KGaGeBrCl5 (P1)

This crystal was built from RbScGeBr6 (P312) by replacing Sc by Ga, then replacing 83.3% of the Br by Cl in an ordered pattern, then replacing Rb by K.

Our DFT code relaxed the cell in PBEsol, with our DFT code's soft PAW datasets, plane waves to 420 eV, Gaussian smearing of 0.02 eV. That geometry also served for the hybrid HSE06 (VASP) and the hybrid HSE12s (VASP).

Computing times, on virtual CPUs of a shared AMD EPYC server
Method | k-points | One run
PBEsol (our DFT code) | 4×4×3 | 49 s on 1 CPU
HSE06 (VASP) | 2×2×2 | not given
HSE12s (VASP) | 2×2×2 | not given
One run is the wall time to compute the 9-atom cell from scratch, at fixed geometry with those k-points, plus any analysis of its bands, orbitals and charges, which differs between methods.

The formation energy's elemental references include the Br2 molecule. HSE12s is a refit of the screened hybrid HSE06, with more exact exchange of half the range.

Property | Method and value
Band gap (eV) | PBEsol gives 2.60, HSE06 gives 3.75, HSE12s gives 3.79
Formation energy (eV/atom) | PBEsol gives −1.215
Volume per atom (Å³) | PBEsol gives 28.63
Mean static permittivity | PBEsol gives 13.8
Bulk modulus (GPa) | PBEsol gives 15
Harmonic-mean electron mass (m_e) | PBEsol gives 0.925

In PBEsol the gap is indirect; the valence edge is mainly Cl p and Ge s; the conduction edge is mainly Ga s and Cl p. LDA in the program GPAW disagrees on the volume per atom, giving 25.36 Å³. r2SCAN in our DFT code has no result, as its relaxation didn't settle in 14 steps. SCAN+rVV10 in the program VASP has no result, as its relaxation didn't settle in 14 steps.

At 0 K, PBEsol finds no imaginary vibration at the zone centre.

The crystal is triclinic (P1). Its primitive cell in extended XYZ format, in Å:
9
Lattice="6.7131 0.0992 0.0893 -3.2705 5.6219 -0.1718 0.1025 -0.1681 6.7742" pbc="T T T"
Ga 0.129 3.682 3.389
Ge 3.449 1.845 3.457
Cl -0.785 1.965 4.647
Cl 2.03 3.84 4.723
Cl -0.996 5.333 4.575
Cl 0.867 5.443 1.888
Cl 1.405 2.169 1.979
Br -1.819 3.316 1.705
K 6.629 0.239 0.233